Relaxed structures: WRuCuAl

Hydrostatic pressure was applied to WRuCuAl. The atoms and the lattice relaxed at each pressure.

WRuCuAl (Pmmm), unstable to distortion according to a learned potential, relaxed in r2SCAN (VASP):
{"group": "Pmmm", "cell": {"a": 2.969, "b": 4.316, "c": 4.355}, "sites": [["Al", "1a", 0, 0, 0], ["Cu", "1f", 0.5, 0.5, 0], ["Ru", "1d", 0.5, 0, 0.5], ["W", "1g", 0, 0.5, 0.5]]}

WRuCuAl (Pmmm), unstable to distortion according to a learned potential, relaxed in PBE (VASP):
{"group": "Pmmm", "cell": {"a": 2.982, "b": 4.351, "c": 4.388}, "sites": [["Al", "1a", 0, 0, 0], ["Cu", "1f", 0.5, 0.5, 0], ["Ru", "1d", 0.5, 0, 0.5], ["W", "1g", 0, 0.5, 0.5]]}

WRuCuAl (Pmmm), at 2.5 GPa, relaxed in r2SCAN (VASP):
{"group": "Pmmm", "cell": {"a": 2.961, "b": 4.301, "c": 4.335}, "sites": [["Al", "1a", 0, 0, 0], ["Cu", "1f", 0.5, 0.5, 0], ["Ru", "1d", 0.5, 0, 0.5], ["W", "1g", 0, 0.5, 0.5]]}

WRuCuAl (Pmmm), at 2.5 GPa, relaxed in PBE (VASP):
{"group": "Pmmm", "cell": {"a": 2.973, "b": 4.334, "c": 4.367}, "sites": [["Al", "1a", 0, 0, 0], ["Cu", "1f", 0.5, 0.5, 0], ["Ru", "1d", 0.5, 0, 0.5], ["W", "1g", 0, 0.5, 0.5]]}

WRuCuAl (Pmmm), at 5 GPa, relaxed in r2SCAN (VASP):
{"group": "Pmmm", "cell": {"a": 2.953, "b": 4.287, "c": 4.317}, "sites": [["Al", "1a", 0, 0, 0], ["Cu", "1f", 0.5, 0.5, 0], ["Ru", "1d", 0.5, 0, 0.5], ["W", "1g", 0, 0.5, 0.5]]}

WRuCuAl (Pmmm), at 5 GPa, relaxed in PBE (VASP):
{"group": "Pmmm", "cell": {"a": 2.965, "b": 4.319, "c": 4.348}, "sites": [["Al", "1a", 0, 0, 0], ["Cu", "1f", 0.5, 0.5, 0], ["Ru", "1d", 0.5, 0, 0.5], ["W", "1g", 0, 0.5, 0.5]]}

WRuCuAl (Pmmm), at 7.5 GPa, relaxed in r2SCAN (VASP):
{"group": "Pmmm", "cell": {"a": 2.945, "b": 4.273, "c": 4.3}, "sites": [["Al", "1a", 0, 0, 0], ["Cu", "1f", 0.5, 0.5, 0], ["Ru", "1d", 0.5, 0, 0.5], ["W", "1g", 0, 0.5, 0.5]]}

WRuCuAl (Pmmm), at 7.5 GPa, relaxed in PBE (VASP):
{"group": "Pmmm", "cell": {"a": 2.956, "b": 4.304, "c": 4.329}, "sites": [["Al", "1a", 0, 0, 0], ["Cu", "1f", 0.5, 0.5, 0], ["Ru", "1d", 0.5, 0, 0.5], ["W", "1g", 0, 0.5, 0.5]]}
